Relaxed structures: C6H4S4

In C6H4S4, every S atom was replaced by O, Se or Te. Each began in the structure of C6H4S4, and the atoms and the lattice relaxed within its symmetry.

C6H4S4 (P21/c), relaxed in HSE06+D3 (VASP):
{"group": "P2_1/c", "cell": {"a": 13.824, "b": 4.054, "c": 17.914, "beta": 127.24}, "sites": [["C", "4e", 0.0014, 0.0713, 0.0346], ["C", "4e", 0.0536, 0.6622, 0.8659], ["C", "4e", 0.0673, 0.1804, 0.6907], ["C", "4e", 0.4297, 0.6805, 0.3084], ["C", "4e", 0.4494, 0.1622, 0.1359], ["C", "4e", 0.498, 0.5712, 0.9651], ["H", "4e", 0.1071, 0.5578, 0.8461], ["H", "4e", 0.1254, 0.0907, 0.762], ["H", "4e", 0.3708, 0.5909, 0.2371], ["H", "4e", 0.3967, 0.0579, 0.1564], ["S", "4e", 0.1297, 0.692, 0.479], ["S", "4e", 0.1365, 0.1495, 0.1454], ["S", "4e", 0.3619, 0.6496, 0.8548], ["S", "4e", 0.3719, 0.1919, 0.5227]]}

C6H4O4 (P21/c), relaxed in HSE06+D3 (VASP):
{"group": "P2_1/c", "cell": {"a": 6.156, "b": 3.694, "c": 12.469, "beta": 96.19}, "sites": [["C", "4e", 0.0724, 0.5826, 0.5348], ["C", "4e", 0.2351, 0.6831, 0.1834], ["C", "4e", 0.3783, 0.6899, 0.1118], ["H", "4e", 0.2416, 0.5895, 0.2652], ["H", "4e", 0.4545, 0.1045, 0.3862], ["O", "4e", 0.0363, 0.6801, 0.6379], ["O", "4e", 0.2818, 0.669, 0.5151]]}

C6H4O4 (P21/c), relaxed in rVV10 (our DFT code):
{"group": "P2_1/c", "cell": {"a": 6.181, "b": 3.589, "c": 12.328, "beta": 96.76}, "sites": [["C", "4e", 0.0734, 0.588, 0.5352], ["C", "4e", 0.2406, 0.6634, 0.1864], ["C", "4e", 0.3825, 0.671, 0.1129], ["H", "4e", 0.2483, 0.5634, 0.2693], ["H", "4e", 0.4507, 0.079, 0.3862], ["O", "4e", 0.0391, 0.6906, 0.641], ["O", "4e", 0.2839, 0.6779, 0.514]]}

C6H4O4 (P21/c), relaxed in r2SCAN+D3(BJ) (our DFT code):
{"group": "P2_1/c", "cell": {"a": 6.253, "b": 3.572, "c": 12.238, "beta": 96.75}, "sites": [["C", "4e", 0.0734, 0.5853, 0.5351], ["C", "4e", 0.241, 0.6701, 0.1853], ["C", "4e", 0.3784, 0.6781, 0.1107], ["H", "4e", 0.2514, 0.572, 0.2686], ["H", "4e", 0.4576, 0.0891, 0.389], ["O", "4e", 0.0432, 0.6864, 0.641], ["O", "4e", 0.2789, 0.6726, 0.5127]]}

C6H4Se4 (P21/c), relaxed in HSE06+D3 (VASP):
{"group": "P2_1/c", "cell": {"a": 14.286, "b": 4.238, "c": 18.47, "beta": 126.28}, "sites": [["C", "4e", 0.0009, 0.0699, 0.0329], ["C", "4e", 0.0526, 0.65, 0.8623], ["C", "4e", 0.0624, 0.1751, 0.6918], ["C", "4e", 0.4357, 0.6754, 0.3076], ["C", "4e", 0.4494, 0.1502, 0.1389], ["C", "4e", 0.4987, 0.5699, 0.9669], ["H", "4e", 0.1029, 0.5456, 0.842], ["H", "4e", 0.1159, 0.0906, 0.7604], ["H", "4e", 0.3815, 0.591, 0.2389], ["H", "4e", 0.3996, 0.046, 0.1596], ["Se", "4e", 0.1353, 0.7109, 0.4816], ["Se", "4e", 0.1404, 0.1463, 0.1483], ["Se", "4e", 0.3586, 0.6463, 0.8519], ["Se", "4e", 0.3657, 0.2109, 0.5195]]}

C6H4Se4 (P21/c), relaxed in rVV10 (our DFT code):
{"group": "P2_1/c", "cell": {"a": 14.062, "b": 4.099, "c": 18.514, "beta": 126.29}, "sites": [["C", "4e", 0.0006, 0.076, 0.0325], ["C", "4e", 0.0557, 0.6247, 0.8625], ["C", "4e", 0.0617, 0.1582, 0.6931], ["C", "4e", 0.4368, 0.6582, 0.3064], ["C", "4e", 0.4457, 0.1249, 0.1383], ["C", "4e", 0.4991, 0.576, 0.9674], ["H", "4e", 0.1077, 0.5143, 0.8429], ["H", "4e", 0.116, 0.0739, 0.7624], ["H", "4e", 0.3821, 0.5739, 0.2372], ["H", "4e", 0.3941, 0.0146, 0.1583], ["Se", "4e", 0.1405, 0.7417, 0.4848], ["Se", "4e", 0.1445, 0.1541, 0.1505], ["Se", "4e", 0.3547, 0.6545, 0.8496], ["Se", "4e", 0.3602, 0.2417, 0.516]]}

C6H4Se4 (P21/c), relaxed in r2SCAN+D3(BJ) (our DFT code):
{"group": "P2_1/c", "cell": {"a": 14.15, "b": 4.074, "c": 18.589, "beta": 126.86}, "sites": [["C", "4e", 0.0007, 0.0738, 0.0326], ["C", "4e", 0.055, 0.6347, 0.8642], ["C", "4e", 0.0622, 0.1648, 0.6915], ["C", "4e", 0.4363, 0.6648, 0.308], ["C", "4e", 0.4466, 0.1348, 0.1368], ["C", "4e", 0.499, 0.5738, 0.9673], ["H", "4e", 0.1065, 0.5259, 0.8449], ["H", "4e", 0.1163, 0.0793, 0.7604], ["H", "4e", 0.3817, 0.5795, 0.239], ["H", "4e", 0.3955, 0.0262, 0.1564], ["Se", "4e", 0.1385, 0.7272, 0.4844], ["Se", "4e", 0.1427, 0.1517, 0.1494], ["Se", "4e", 0.3565, 0.652, 0.8508], ["Se", "4e", 0.3622, 0.2272, 0.5164]]}

C6H4Te4 (P21/c), relaxed in rVV10 (our DFT code):
{"group": "P2_1/c", "cell": {"a": 14.428, "b": 4.434, "c": 20.044, "beta": 126.34}, "sites": [["C", "4e", 0.0006, 0.0732, 0.0295], ["C", "4e", 0.0556, 0.1949, 0.6908], ["C", "4e", 0.0571, 0.6376, 0.8631], ["C", "4e", 0.4432, 0.6962, 0.3087], ["C", "4e", 0.444, 0.1392, 0.1377], ["C", "4e", 0.4991, 0.5732, 0.9704], ["H", "4e", 0.1032, 0.1469, 0.7569], ["H", "4e", 0.1074, 0.5453, 0.8433], ["H", "4e", 0.394, 0.0481, 0.1578], ["H", "4e", 0.3953, 0.6489, 0.2425], ["Te", "4e", 0.1483, 0.7023, 0.9927], ["Te", "4e", 0.1551, 0.136, 0.1529], ["Te", "4e", 0.3442, 0.6367, 0.8473], ["Te", "4e", 0.3523, 0.2026, 0.008]]}

C6H4Te4 (P21/c), relaxed in r2SCAN+D3(BJ) (our DFT code):
{"group": "P2_1/c", "cell": {"a": 14.494, "b": 4.407, "c": 20.222, "beta": 127.4}, "sites": [["C", "4e", 0.0007, 0.0702, 0.0296], ["C", "4e", 0.056, 0.6455, 0.8654], ["C", "4e", 0.0575, 0.2001, 0.6891], ["C", "4e", 0.4414, 0.6994, 0.3106], ["C", "4e", 0.4451, 0.1446, 0.1351], ["C", "4e", 0.4991, 0.5703, 0.9703], ["H", "4e", 0.1055, 0.5526, 0.8461], ["H", "4e", 0.1058, 0.1487, 0.7548], ["H", "4e", 0.3928, 0.6476, 0.2449], ["H", "4e", 0.3958, 0.0511, 0.1546], ["Te", "4e", 0.1481, 0.7204, 0.993], ["Te", "4e", 0.1544, 0.1302, 0.1523], ["Te", "4e", 0.345, 0.6301, 0.8477], ["Te", "4e", 0.3524, 0.2201, 0.0075]]}

C6H4Se4 (P21/c), held on the lattice of C6H4S4, relaxed in HSE06+D3 (VASP):
{"group": "P2_1/c", "cell": {"a": 13.819, "b": 4.056, "c": 17.926, "beta": 127.22}, "sites": [["C", "4e", 0.0005, 0.0788, 0.0329], ["C", "4e", 0.0556, 0.6255, 0.8614], ["C", "4e", 0.0645, 0.1541, 0.6965], ["C", "4e", 0.4347, 0.6539, 0.3032], ["C", "4e", 0.4452, 0.1255, 0.1391], ["C", "4e", 0.4993, 0.5789, 0.967], ["H", "4e", 0.1079, 0.5158, 0.8412], ["H", "4e", 0.1202, 0.066, 0.7681], ["H", "4e", 0.3787, 0.5659, 0.2317], ["H", "4e", 0.3931, 0.016, 0.1595], ["Se", "4e", 0.1419, 0.7352, 0.486], ["Se", "4e", 0.1461, 0.163, 0.1527], ["Se", "4e", 0.3535, 0.6636, 0.8474], ["Se", "4e", 0.3585, 0.2352, 0.5144]]}

C6H4Se4 (P21/c), held on the lattice of C6H4S4, relaxed in rVV10 (our DFT code):
{"group": "P2_1/c", "cell": {"a": 13.583, "b": 3.923, "c": 17.873, "beta": 127.02}, "sites": [["C", "4e", 0.0002, 0.0852, 0.0326], ["C", "4e", 0.0595, 0.6043, 0.8611], ["C", "4e", 0.0631, 0.1388, 0.6982], ["C", "4e", 0.4351, 0.6387, 0.3012], ["C", "4e", 0.4422, 0.1047, 0.14], ["C", "4e", 0.4994, 0.5854, 0.9672], ["H", "4e", 0.1139, 0.0075, 0.3412], ["H", "4e", 0.119, 0.0515, 0.7706], ["H", "4e", 0.3786, 0.5517, 0.2288], ["H", "4e", 0.3883, 0.5064, 0.6604], ["Se", "4e", 0.1471, 0.7345, 0.9891], ["Se", "4e", 0.1498, 0.174, 0.1546], ["Se", "4e", 0.3492, 0.6754, 0.8456], ["Se", "4e", 0.3538, 0.2347, 0.0119]]}

C6H4Se4 (P21/c), held on the lattice of C6H4S4, relaxed in r2SCAN+D3(BJ) (our DFT code):
{"group": "P2_1/c", "cell": {"a": 13.671, "b": 3.895, "c": 17.974, "beta": 127.53}, "sites": [["C", "4e", 0.0004, 0.0823, 0.0328], ["C", "4e", 0.0581, 0.6168, 0.862], ["C", "4e", 0.0641, 0.1486, 0.697], ["C", "4e", 0.4347, 0.6486, 0.3026], ["C", "4e", 0.4432, 0.117, 0.1388], ["C", "4e", 0.4993, 0.5823, 0.9671], ["H", "4e", 0.1118, 0.5079, 0.8421], ["H", "4e", 0.12, 0.062, 0.7691], ["H", "4e", 0.3783, 0.5621, 0.2305], ["H", "4e", 0.3898, 0.0084, 0.159], ["Se", "4e", 0.1447, 0.7495, 0.4879], ["Se", "4e", 0.1482, 0.1694, 0.1536], ["Se", "4e", 0.3511, 0.6702, 0.8466], ["Se", "4e", 0.3559, 0.2495, 0.5128]]}
